Relaxed structures: CrPd3

Shear strain was applied to CrPd3 between [110] and [001]. The strain is the decrease of the right angle between them, in hundredths of a radian. Only the atoms relaxed in the strained cells.

CrPd3 (Pm-3m), spin-polarized, not the ground state, relaxed in BLYP (VASP):
{"group": "Pm-3m", "cell": {"a": 3.989}, "sites": [["Cr", "1a", 0, 0, 0], ["Pd", "3c", 0, 0.5, 0.5]]}

CrPd3 (Pm-3m), spin-polarized, not the ground state, relaxed in mBEEF (VASP):
{"group": "Pm-3m", "cell": {"a": 3.873}, "sites": [["Cr", "1a", 0, 0, 0], ["Pd", "3c", 0, 0.5, 0.5]]}

CrPd3 (Pm-3m), spin-polarized, not the ground state, relaxed in HSE06 (our DFT code):
{"group": "Pm-3m", "cell": {"a": 3.916}, "sites": [["Cr", "1a", 0, 0, 0], ["Pd", "3c", 0, 0.5, 0.5]]}

CrPd3 (Pm-3m), spin-polarized, not the ground state, relaxed in HSEsol (our DFT code):
{"group": "Pm-3m", "cell": {"a": 3.869}, "sites": [["Cr", "1a", 0, 0, 0], ["Pd", "3c", 0, 0.5, 0.5]]}

CrPd3 (Pm-3m), +2.25% shear strain between [110] and [001], spin-polarized, not the ground state, relaxed in r2SCAN (our DFT code):
{"group": "C2/m", "cell": {"a": 5.504, "b": 5.503, "c": 3.892, "beta": 91.29}, "sites": [["Cr", "2a", 0, 0, 0], ["Pd", "2b", 0, 0.5, 0], ["Pd", "4f", 0.25, 0.25, 0.5]]}

CrPd3 (Pm-3m), +2.25% shear strain between [110] and [001], spin-polarized, not the ground state, relaxed in PBEsol (our DFT code):
{"group": "C2/m", "cell": {"a": 5.421, "b": 5.421, "c": 3.833, "beta": 91.29}, "sites": [["Cr", "2a", 0, 0, 0], ["Pd", "2b", 0, 0.5, 0], ["Pd", "4f", 0.25, 0.25, 0.5]]}

CrPd3 (Pm-3m), +2.25% shear strain between [110] and [001], spin-polarized, not the ground state, relaxed in BLYP (VASP):
{"group": "C2/m", "cell": {"a": 5.641, "b": 5.641, "c": 3.989, "beta": 91.29}, "sites": [["Cr", "2a", 0, 0, 0], ["Pd", "2b", 0, 0.5, 0], ["Pd", "4f", 0.25, 0.25, 0.5]]}

CrPd3 (Pm-3m), +2.25% shear strain between [110] and [001], spin-polarized, not the ground state, relaxed in r2SCAN+rVV10 (our DFT code):
{"group": "C2/m", "cell": {"a": 5.478, "b": 5.478, "c": 3.874, "beta": 91.29}, "sites": [["Cr", "2a", 0, 0, 0], ["Pd", "2b", 0, 0.5, 0], ["Pd", "4f", 0.25, 0.25, 0.5]]}

CrPd3 (Pm-3m), +2.25% shear strain between [110] and [001], spin-polarized, not the ground state, relaxed in mBEEF (VASP):
{"group": "C2/m", "cell": {"a": 5.477, "b": 5.477, "c": 3.873, "beta": 91.29}, "sites": [["Cr", "2a", 0, 0, 0], ["Pd", "2b", 0, 0.5, 0], ["Pd", "4f", 0.25, 0.25, 0.5]]}

CrPd3 (Pm-3m), +2.25% shear strain between [110] and [001], spin-polarized, not the ground state, relaxed in HSE06 (our DFT code):
{"group": "C2/m", "cell": {"a": 5.538, "b": 5.538, "c": 3.916, "beta": 91.29}, "sites": [["Cr", "2a", 0, 0, 0], ["Pd", "2b", 0, 0.5, 0], ["Pd", "4f", 0.25, 0.25, 0.5]]}

CrPd3 (Pm-3m), +4.5% shear strain between [110] and [001], spin-polarized, not the ground state, relaxed in r2SCAN (our DFT code):
{"group": "C2/m", "cell": {"a": 5.505, "b": 5.503, "c": 3.892, "beta": 92.58}, "sites": [["Cr", "2a", 0, 0, 0], ["Pd", "2b", 0, 0.5, 0], ["Pd", "4f", 0.25, 0.25, 0.5]]}

CrPd3 (Pm-3m), +4.5% shear strain between [110] and [001], spin-polarized, not the ground state, relaxed in PBEsol (our DFT code):
{"group": "C2/m", "cell": {"a": 5.422, "b": 5.421, "c": 3.834, "beta": 92.58}, "sites": [["Cr", "2a", 0, 0, 0], ["Pd", "2b", 0, 0.5, 0], ["Pd", "4f", 0.25, 0.25, 0.5]]}

CrPd3 (Pm-3m), +4.5% shear strain between [110] and [001], spin-polarized, not the ground state, relaxed in BLYP (VASP):
{"group": "C2/m", "cell": {"a": 5.642, "b": 5.641, "c": 3.99, "beta": 92.58}, "sites": [["Cr", "2a", 0, 0, 0], ["Pd", "2b", 0, 0.5, 0], ["Pd", "4f", 0.25, 0.25, 0.5]]}

CrPd3 (Pm-3m), +4.5% shear strain between [110] and [001], spin-polarized, not the ground state, relaxed in r2SCAN+rVV10 (our DFT code):
{"group": "C2/m", "cell": {"a": 5.479, "b": 5.478, "c": 3.875, "beta": 92.58}, "sites": [["Cr", "2a", 0, 0, 0], ["Pd", "2b", 0, 0.5, 0], ["Pd", "4f", 0.25, 0.25, 0.5]]}

CrPd3 (Pm-3m), +4.5% shear strain between [110] and [001], spin-polarized, not the ground state, relaxed in mBEEF (VASP):
{"group": "C2/m", "cell": {"a": 5.478, "b": 5.477, "c": 3.874, "beta": 92.58}, "sites": [["Cr", "2a", 0, 0, 0], ["Pd", "2b", 0, 0.5, 0], ["Pd", "4f", 0.25, 0.25, 0.5]]}

CrPd3 (Pm-3m), +4.5% shear strain between [110] and [001], spin-polarized, not the ground state, relaxed in HSE06 (our DFT code):
{"group": "C2/m", "cell": {"a": 5.539, "b": 5.538, "c": 3.917, "beta": 92.58}, "sites": [["Cr", "2a", 0, 0, 0], ["Pd", "2b", 0, 0.5, 0], ["Pd", "4f", 0.25, 0.25, 0.5]]}

CrPd3 (Pm-3m), +6.75% shear strain between [110] and [001], spin-polarized, not the ground state, relaxed in r2SCAN (our DFT code):
{"group": "C2/m", "cell": {"a": 5.506, "b": 5.503, "c": 3.894, "beta": 93.87}, "sites": [["Cr", "2a", 0, 0, 0], ["Pd", "2b", 0, 0.5, 0], ["Pd", "4f", 0.25, 0.25, 0.5]]}

CrPd3 (Pm-3m), +6.75% shear strain between [110] and [001], spin-polarized, not the ground state, relaxed in PBEsol (our DFT code):
{"group": "C2/m", "cell": {"a": 5.424, "b": 5.421, "c": 3.835, "beta": 93.87}, "sites": [["Cr", "2a", 0, 0, 0], ["Pd", "2b", 0, 0.5, 0], ["Pd", "4f", 0.25, 0.25, 0.5]]}

CrPd3 (Pm-3m), +6.75% shear strain between [110] and [001], spin-polarized, not the ground state, relaxed in BLYP (VASP):
{"group": "C2/m", "cell": {"a": 5.644, "b": 5.641, "c": 3.991, "beta": 93.87}, "sites": [["Cr", "2a", 0, 0, 0], ["Pd", "2b", 0, 0.5, 0], ["Pd", "4f", 0.25, 0.25, 0.5]]}

CrPd3 (Pm-3m), +6.75% shear strain between [110] and [001], spin-polarized, not the ground state, relaxed in r2SCAN+rVV10 (our DFT code):
{"group": "C2/m", "cell": {"a": 5.481, "b": 5.478, "c": 3.876, "beta": 93.87}, "sites": [["Cr", "2a", 0, 0, 0], ["Pd", "2b", 0, 0.5, 0], ["Pd", "4f", 0.25, 0.25, 0.5]]}

CrPd3 (Pm-3m), +6.75% shear strain between [110] and [001], spin-polarized, not the ground state, relaxed in mBEEF (VASP):
{"group": "C2/m", "cell": {"a": 5.48, "b": 5.477, "c": 3.875, "beta": 93.87}, "sites": [["Cr", "2a", 0, 0, 0], ["Pd", "2b", 0, 0.5, 0], ["Pd", "4f", 0.25, 0.25, 0.5]]}

CrPd3 (Pm-3m), +6.75% shear strain between [110] and [001], spin-polarized, not the ground state, relaxed in HSE06 (our DFT code):
{"group": "C2/m", "cell": {"a": 5.541, "b": 5.538, "c": 3.918, "beta": 93.87}, "sites": [["Cr", "2a", 0, 0, 0], ["Pd", "2b", 0, 0.5, 0], ["Pd", "4f", 0.25, 0.25, 0.5]]}

CrPd3 (Pm-3m), +6.75% shear strain between [110] and [001], spin-polarized, not the ground state, relaxed in HSEsol (our DFT code):
{"group": "C2/m", "cell": {"a": 5.474, "b": 5.471, "c": 3.871, "beta": 93.87}, "sites": [["Cr", "2a", 0, 0, 0], ["Pd", "2b", 0, 0.5, 0], ["Pd", "4f", 0.25, 0.25, 0.5]]}
